Relaxed structures: HfCu2Al

In HfCu2Al, one Al atom in 8 was replaced by Si, Ge or Sn. All runs used one cell of 32 atoms, in which the atoms and the lattice relaxed.

HfCu2Al (P63/mmc), relaxed in PBEsol:
{"group": "P6_3/mmc", "cell": {"a": 4.162, "c": 7.88}, "sites": [["Al", "2a", 0, 0, 0], ["Cu", "4f", "1/3", "2/3", 0.5896], ["Hf", "2c", "1/3", "2/3", 0.25]]}

HfCu2Al (P63/mmc), relaxed in r2SCAN+SOC:
{"group": "P6_3/mmc", "cell": {"a": 4.172, "c": 7.928}, "sites": [["Al", "2a", 0, 0, 0], ["Cu", "4f", "1/3", "2/3", 0.0892], ["Hf", "2d", "1/3", "2/3", 0.75]]}

Si substituting for Al in HfCu2Al (P63/mmc), 1 in 8, relaxed in r2SCAN:
{"group": "P-3m1", "cell": {"a": 8.298, "c": 7.977}, "sites": [["Al", "1b", 0, 0, 0.5], ["Al", "3e", 0, 0.5, 0], ["Al", "3f", 0, 0.5, 0.5], ["Cu", "2d", "1/3", "2/3", 0.5893], ["Cu", "2d", "1/3", "2/3", 0.9072], ["Cu", "6i", 0.1655, 0.3311, 0.0889], ["Cu", "6i", 0.1674, 0.3349, 0.4111], ["Hf", "2d", "1/3", "2/3", 0.2483], ["Hf", "6i", 0.1637, 0.3274, 0.7501], ["Si", "1a", 0, 0, 0]]}

Si substituting for Al in HfCu2Al (P63/mmc), 1 in 8, relaxed in PBEsol:
{"group": "P-3m1", "cell": {"a": 8.278, "c": 7.919}, "sites": [["Al", "1b", 0, 0, 0.5], ["Al", "3e", 0, 0.5, 0], ["Al", "3f", 0, 0.5, 0.5], ["Cu", "2d", "1/3", "2/3", 0.5896], ["Cu", "2d", "1/3", "2/3", 0.9069], ["Cu", "6i", 0.1655, 0.331, 0.0894], ["Cu", "6i", 0.1675, 0.3349, 0.4107], ["Hf", "2d", "1/3", "2/3", 0.2483], ["Hf", "6i", 0.1638, 0.3277, 0.7502], ["Si", "1a", 0, 0, 0]]}

Si substituting for Al in HfCu2Al (P63/mmc), 1 in 8, relaxed in r2SCAN+SOC:
{"group": "P-3m1", "cell": {"a": 8.294, "c": 7.976}, "sites": [["Al", "1b", 0, 0, 0.5], ["Al", "3e", 0, 0.5, 0], ["Al", "3f", 0, 0.5, 0.5], ["Cu", "2d", "1/3", "2/3", 0.5893], ["Cu", "2d", "1/3", "2/3", 0.9071], ["Cu", "6i", 0.1656, 0.3311, 0.0889], ["Cu", "6i", 0.1675, 0.335, 0.411], ["Hf", "2d", "1/3", "2/3", 0.2483], ["Hf", "6i", 0.1636, 0.3272, 0.7501], ["Si", "1a", 0, 0, 0]]}

Ge substituting for Al in HfCu2Al (P63/mmc), 1 in 8, relaxed in r2SCAN:
{"group": "P-3m1", "cell": {"a": 8.32, "c": 7.974}, "sites": [["Al", "1b", 0, 0, 0.5], ["Al", "3e", 0, 0.5, 0], ["Al", "3f", 0, 0.5, 0.5], ["Cu", "2d", "1/3", "2/3", 0.5903], ["Cu", "2d", "1/3", "2/3", 0.9079], ["Cu", "6i", 0.1672, 0.3345, 0.4116], ["Cu", "6i", 0.1683, 0.3366, 0.091], ["Ge", "1a", 0, 0, 0], ["Hf", "2d", "1/3", "2/3", 0.2498], ["Hf", "6i", 0.1641, 0.3281, 0.7503]]}

Ge substituting for Al in HfCu2Al (P63/mmc), 1 in 8, relaxed in PBEsol:
{"group": "P-3m1", "cell": {"a": 8.298, "c": 7.916}, "sites": [["Al", "1b", 0, 0, 0.5], ["Al", "3e", 0, 0.5, 0], ["Al", "3f", 0, 0.5, 0.5], ["Cu", "2d", "1/3", "2/3", 0.5906], ["Cu", "2d", "1/3", "2/3", 0.9077], ["Cu", "6i", 0.1673, 0.3345, 0.4113], ["Cu", "6i", 0.1682, 0.3364, 0.0914], ["Ge", "1a", 0, 0, 0], ["Hf", "2d", "1/3", "2/3", 0.2499], ["Hf", "6i", 0.1642, 0.3283, 0.7504]]}

Ge substituting for Al in HfCu2Al (P63/mmc), 1 in 8, relaxed in r2SCAN+SOC:
{"group": "P-3m1", "cell": {"a": 8.316, "c": 7.972}, "sites": [["Al", "1b", 0, 0, 0.5], ["Al", "3e", 0, 0.5, 0], ["Al", "3f", 0, 0.5, 0.5], ["Cu", "2d", "1/3", "2/3", 0.5903], ["Cu", "2d", "1/3", "2/3", 0.9079], ["Cu", "6i", 0.1673, 0.3346, 0.4115], ["Cu", "6i", 0.1684, 0.3367, 0.091], ["Ge", "1a", 0, 0, 0], ["Hf", "2d", "1/3", "2/3", 0.2498], ["Hf", "6i", 0.1639, 0.3279, 0.7503]]}

Sn substituting for Al in HfCu2Al (P63/mmc), 1 in 8, relaxed in r2SCAN:
{"group": "P-3m1", "cell": {"a": 8.38, "c": 7.97}, "sites": [["Al", "1b", 0, 0, 0.5], ["Al", "3e", 0, 0.5, 0], ["Al", "3f", 0, 0.5, 0.5], ["Cu", "2d", "1/3", "2/3", 0.5914], ["Cu", "2d", "1/3", "2/3", 0.9116], ["Cu", "6i", 0.1665, 0.3329, 0.412], ["Cu", "6i", 0.1724, 0.3447, 0.0946], ["Hf", "2d", "1/3", "2/3", 0.2535], ["Hf", "6i", 0.1671, 0.3343, 0.7496], ["Sn", "1a", 0, 0, 0]]}

Sn substituting for Al in HfCu2Al (P63/mmc), 1 in 8, relaxed in PBEsol:
{"group": "P-3m1", "cell": {"a": 8.355, "c": 7.916}, "sites": [["Al", "1b", 0, 0, 0.5], ["Al", "3e", 0, 0.5, 0], ["Al", "3f", 0, 0.5, 0.5], ["Cu", "2d", "1/3", "2/3", 0.5921], ["Cu", "2d", "1/3", "2/3", 0.9113], ["Cu", "6i", 0.1665, 0.333, 0.4118], ["Cu", "6i", 0.1724, 0.3448, 0.095], ["Hf", "2d", "1/3", "2/3", 0.2537], ["Hf", "6i", 0.1668, 0.3337, 0.7498], ["Sn", "1a", 0, 0, 0]]}

Sn substituting for Al in HfCu2Al (P63/mmc), 1 in 8, relaxed in r2SCAN+SOC:
{"group": "P-3m1", "cell": {"a": 8.376, "c": 7.967}, "sites": [["Al", "1b", 0, 0, 0.5], ["Al", "3e", 0, 0.5, 0], ["Al", "3f", 0, 0.5, 0.5], ["Cu", "2d", "1/3", "2/3", 0.5914], ["Cu", "2d", "1/3", "2/3", 0.9115], ["Cu", "6i", 0.1665, 0.333, 0.412], ["Cu", "6i", 0.1724, 0.3448, 0.0946], ["Hf", "2d", "1/3", "2/3", 0.2535], ["Hf", "6i", 0.167, 0.3341, 0.7496], ["Sn", "1a", 0, 0, 0]]}
